LaMnRhGe2 (I-4m2)

The starting structure is a calculated one from the Open Quantum Materials Database.

How was it computed?
Structure relaxed by PBEsol in our DFT code. Relaxed separately: the hybrid HSE06 (our DFT code) and the machine-learned potential SevenNet-0.

Computing times, on virtual CPUs of a shared AMD EPYC server
Method | k-points | One run
PBEsol (our DFT code) | 8×8×3 | 82 s on 1 CPU
r2SCAN (our DFT code) | 8×8×3 | 84 s on 1 CPU
MS1 (VASP) | 8×8×3 | not given
HSE06 (our DFT code) | 8×8×3 | 2.3 min on 12 CPUs
SevenNet-0 | n/a | under 1 s on 1 CPU
PBEsol+DMFT (w2dynamics) | 12×12×12 | not given
One run is the wall time to compute the 10-atom cell from scratch, at fixed geometry with those k-points, plus any analysis of its bands, orbitals and charges, which differs between methods. DMFT's k-points and times are for primitive cells, which can have fewer atoms, and one run covers its bands and all the iterations of its loop.

The formation energy's elemental references include antiferromagnetic fcc Mn. HSE06 tends to make a metal's bands too wide and its moments too large, so a GGA is often nearer to measurement. The density of states is a broadened average over interpolated bands, and can be 20% or more from the value at the Fermi level itself. Bulk LaMnRhGe2 was computed with one antiparallel order, which can lower its symmetry. At its relaxed geometry under PBEsol, the parallel order ends about 80 meV per magnetic atom higher, and no other order was tried.

Where are the atoms?
The crystal is tetragonal (I-4m2). Its 10-atom cell in fractional coordinates:
a, b, c = 4.093, 4.093, 10.717 Å; α, β, γ = 90°, 90°, 90°
Mn 0 0.5 0.25
Mn 0.5 0 0.75
Ge 0.5 0.5 0.1241
Ge 0 0 0.3759
Ge 0 0 0.6241
Ge 0.5 0.5 0.8759
Rh 0.5 0 0.25
Rh 0 0.5 0.75
La 0 0 0
La 0.5 0.5 0.5

What does the calculation predict?
Formation energy (eV/atom): PBEsol gives −0.706, HSE06 gives −0.845, SevenNet-0 gives −0.716
Volume per atom (Å³): PBEsol gives 17.96, HSE06 gives 19.12, SevenNet-0 gives 18.84
Bulk modulus (GPa): PBEsol gives 119, SevenNet-0 gives 98
Density of states within 0.4 eV of E_F (states/eV per atom): PBEsol gives 0.69, HSE06 gives 0.37
Shear modulus (GPa): PBEsol gives 65, SevenNet-0 gives 28
Debye temperature from elasticity (K): PBEsol gives 358, SevenNet-0 gives 239

It has no band gap in PBEsol. It has none in HSE06 either. Dynamical mean-field theory (PBEsol+DMFT in w2dynamics; U = 6 eV and J = 0.76 eV on Mn d; U = 4.5 eV and J = 0.67 eV on Rh d; no 4f states) describes the paramagnet at 600 K. Such results depend on U and J. The paramagnet is a bad metal, in which d electrons of Mn scatter too strongly to form quasiparticles, so it has no mass enhancement. It has unscreened d moments of up to 2.9 μB.

What is known of its stability?
At 0 K, PBEsol finds no imaginary vibration at the zone centre.